Relaxed structures: LiTaO3

One point defect at a time was put into LiTaO3: Li vacancy; Ta vacancy; Ta interstitial. The perfect cell has 40 atoms. Its lattice was held, and the atoms relaxed.

A neutral Li vacancy in LiTaO3 (R-3), 40-atom cell, spin-polarized, relaxed in PBEsol (VASP):
{"group": "R3", "cell": {"a": 10.419, "c": 14.211}, "sites": [["Li", "3a", 0, 0, 0.6417], ["Li", "9b", 0.1674, 0.3384, 0.6925], ["Li", "9b", 0.1722, 0.3454, 0.9761], ["O", "9b", 0.0086, 0.3171, 0.5793], ["O", "9b", 0.0093, 0.8233, 0.5747], ["O", "9b", 0.012, 0.849, 0.2428], ["O", "9b", 0.0203, 0.1716, 0.0913], ["O", "9b", 0.023, 0.6744, 0.0875], ["O", "9b", 0.139, 0.4623, 0.0857], ["O", "9b", 0.1556, 0.0123, 0.7567], ["O", "9b", 0.1768, 0.1522, 0.9119], ["Ta", "3a", 0, 0, 0.1574], ["Ta", "3a", 0, 0, 0.8536], ["Ta", "9b", 0.1667, 0.3353, 0.1832], ["Ta", "9b", 0.167, 0.3345, 0.4812]]}

A neutral Ta vacancy in LiTaO3 (R-3), 40-atom cell, spin-polarized, relaxed in PBEsol (VASP):
{"group": "R3", "cell": {"a": 10.419, "c": 14.211}, "sites": [["Li", "3a", 0, 0, 0.3188], ["Li", "3a", 0, 0, 0.6379], ["Li", "9b", 0.0077, 0.5106, 0.3606], ["Li", "9b", 0.1597, 0.3386, 0.9724], ["O", "9b", 0.0007, 0.8364, 0.2524], ["O", "9b", 0.0131, 0.8274, 0.5751], ["O", "9b", 0.0135, 0.6685, 0.0931], ["O", "9b", 0.0207, 0.3527, 0.2433], ["O", "9b", 0.0223, 0.2206, 0.0862], ["O", "9b", 0.1491, 0.4702, 0.0833], ["O", "9b", 0.156, 0.0124, 0.759], ["O", "9b", 0.1783, 0.1456, 0.9163], ["Ta", "3a", 0, 0, 0.8562], ["Ta", "9b", 0.002, 0.4938, 0.1502], ["Ta", "9b", 0.0146, 0.523, 0.8545]]}

A neutral Ta interstitial in LiTaO3 (R-3), 40-atom cell, spin-polarized, relaxed in PBEsol (VASP):
41
Lattice="-5.2093 3.0076 -4.7371 5.2093 3.0076 -4.7371 0 -6.0151 -4.7371" pbc="T T T"
Ta -0.062 0.036 -12.001
O 0.509 -1.495 -10.665
O -1.63 0.139 -10.723
O 0.893 1.304 -10.7
Li 0.03 3.074 -10.173
Li 2.857 -1.57 -9.729
Li -2.594 -1.294 -9.73
Li 0.082 0.109 -9.03
O 1.652 2.869 -8.295
O -0.692 4.489 -8.287
O 1.63 -2.638 -8.199
O -1 -1.702 -8.181
O -0.953 1.617 -8.232
O -3.522 -2.885 -8.088
O 4.182 -1.59 -8.134
O -3.298 -0.107 -8.125
O 1.855 0.009 -8.067
Ta 2.743 1.555 -7.286
Ta -2.692 1.47 -7.204
Ta 0.005 2.967 -7.249
Ta 0.054 -3.148 -6.849
Ta -2.585 -1.581 -6.847
Ta 2.489 -1.465 -6.801
O -1.888 0.014 -6.002
O 3.332 0.115 -5.971
O -4.173 1.66 -5.985
O -1.649 2.771 -5.953
O 3.554 2.911 -6.044
O 1.109 1.772 -5.903
O -1.67 -2.947 -5.845
O 0.923 -1.615 -5.733
O 0.857 -4.488 -5.65
Li -0.241 -0.271 -5.027
Ta -0.012 2.917 -4.64
Li 2.733 1.257 -4.41
Li -2.821 1.539 -4.3
Li 0.078 -3.049 -4.07
O -0.969 1.438 -3.604
O -0.829 -1.344 -3.453
O 1.65 -0.076 -3.437
Ta 0.063 0.24 -2.234
